Relaxed structures: CaWO4

Films of CaWO4 with (101) faces were cut to different thicknesses. Each has the bulk's composition, and bare surfaces. The in-plane lattice was held at the bulk's, and all atoms relaxed.

The (101) surface of CaWO4 (I41/a), 4.7 Å film, relaxed in r2SCAN (VASP):
12
Lattice="5.2583 0 0 -2.6291 6.259 0 0 0 16.5594" pbc="T T F"
O 2.447 1.954 6.148
O 0.817 5.427 6.118
Ca 2.541 4.071 6.889
W 2.575 0.417 7.045
O -1.727 6.102 7.467
O -0.754 3.359 7.959
O 3.383 0.673 8.6
O 1.727 4.189 9.093
W 0.054 3.615 9.515
Ca -2.541 6.22 9.67
O 0.182 2.078 10.411
O -0.817 4.864 10.441

The (101) surface of CaWO4 (I41/a), 9.5 Å film, relaxed in r2SCAN (VASP):
24
Lattice="5.2583 0 0 -2.6291 6.259 0 0 0 21.3054" pbc="T T F"
O 1.087 6.15 6.365
O 1.973 2.154 6.82
Ca 2.572 4.358 6.771
O -0.739 3.034 7.27
W 2.666 0.691 7.563
O -1.359 5.846 7.886
O 1.255 4.535 8.625
W -0.011 3.271 8.872
O 3.519 1.063 9.125
O 0.833 1.858 9.614
O -1.314 3.854 9.965
Ca 2.628 5.911 10.096
Ca 2.631 2.153 11.21
O 1.314 4.21 11.341
O -0.833 6.206 11.691
O 4.368 0.742 12.18
W 0.011 4.793 12.433
O -1.255 3.529 12.68
O 1.359 2.218 13.42
W -0.037 1.114 13.742
O 0.739 5.03 14.035
Ca 2.686 3.706 14.535
O -1.973 5.91 14.486
O 4.171 1.914 14.94

The (101) surface of CaWO4 (I41/a), 14.2 Å film, relaxed in r2SCAN (VASP):
36
Lattice="5.2583 0 0 -2.6291 6.259 0 0 0 26.0513" pbc="T T F"
O 1.087 6.139 6.336
Ca 2.565 4.349 6.744
O 1.979 2.143 6.774
O -0.741 3.037 7.268
W 2.664 0.684 7.531
O -1.362 5.839 7.859
O 1.249 4.534 8.601
W -0.018 3.275 8.87
O 3.516 1.065 9.089
O 0.841 1.859 9.584
O -1.33 3.845 9.968
Ca 2.629 5.904 10.041
Ca 2.627 2.184 11.207
O 1.239 4.207 11.297
O -0.822 6.197 11.693
O 4.433 0.726 12.04
W -0.011 4.775 12.45
O -1.279 3.539 12.75
O 1.279 2.298 13.301
W 0.011 1.063 13.602
O 0.825 5.111 14.011
O -1.807 5.899 14.358
O 4.019 1.63 14.754
Ca 2.632 3.653 14.844
Ca 0.001 6.192 16.01
O 1.33 1.992 16.083
O -0.841 3.979 16.468
O 1.742 4.773 16.962
W 0.018 2.562 17.181
O 4.009 1.304 17.45
O -1.267 6.257 18.193
W 2.594 5.153 18.521
O 0.741 2.801 18.784
Ca 2.693 1.488 19.307
O 3.279 3.694 19.277
O 1.542 5.957 19.715
